Relaxed structures: CrCdO6I

The Cr and I atoms of CrCdO6I were arranged in different patterns on the sites that they share. All patterns used one cell of 18 atoms with 4 of these sites, and the atoms and the lattice relaxed.

CrCdO6I (P312), spin-polarized, relaxed in r2SCAN (VASP):
{"group": "P312", "cell": {"a": 5.112, "c": 4.836}, "sites": [["Cd", "1a", 0, 0, 0], ["Cr", "1d", "1/3", "2/3", 0.5], ["I", "1f", "2/3", "1/3", 0.5], ["O", "6l", 0.3744, 0.0133, 0.7171]]}

CrCdO6I (P312), spin-polarized, relaxed in PBEsol (VASP):
{"group": "P312", "cell": {"a": 5.112, "c": 4.816}, "sites": [["Cd", "1e", "2/3", "1/3", 0], ["Cr", "1b", 0, 0, 0.5], ["I", "1d", "1/3", "2/3", 0.5], ["O", "6l", 0.037, 0.3369, 0.7197]]}

CrCdO6I (P-31c), spin-polarized, relaxed in PBEsol (VASP):
{"group": "P-31c", "cell": {"a": 5.112, "c": 9.625}, "sites": [["Cd", "2b", 0, 0, 0], ["Cr", "2c", "1/3", "2/3", 0.25], ["I", "2d", "1/3", "2/3", 0.75], ["O", "12i", 0.0043, 0.3706, 0.8599]]}

CrCdO6I (P-31m), spin-polarized, unstable to distortion according to a learned potential, relaxed in PBEsol (VASP):
{"group": "P-31m", "cell": {"a": 5.186, "c": 9.618}, "sites": [["Cd", "2e", 0, 0, 0.2193], ["Cr", "2c", "1/3", "2/3", 0], ["I", "2d", "1/3", "2/3", 0.5], ["O", "6k", 0, 0.3471, 0.6251], ["O", "6k", 0, 0.3839, 0.1017]]}
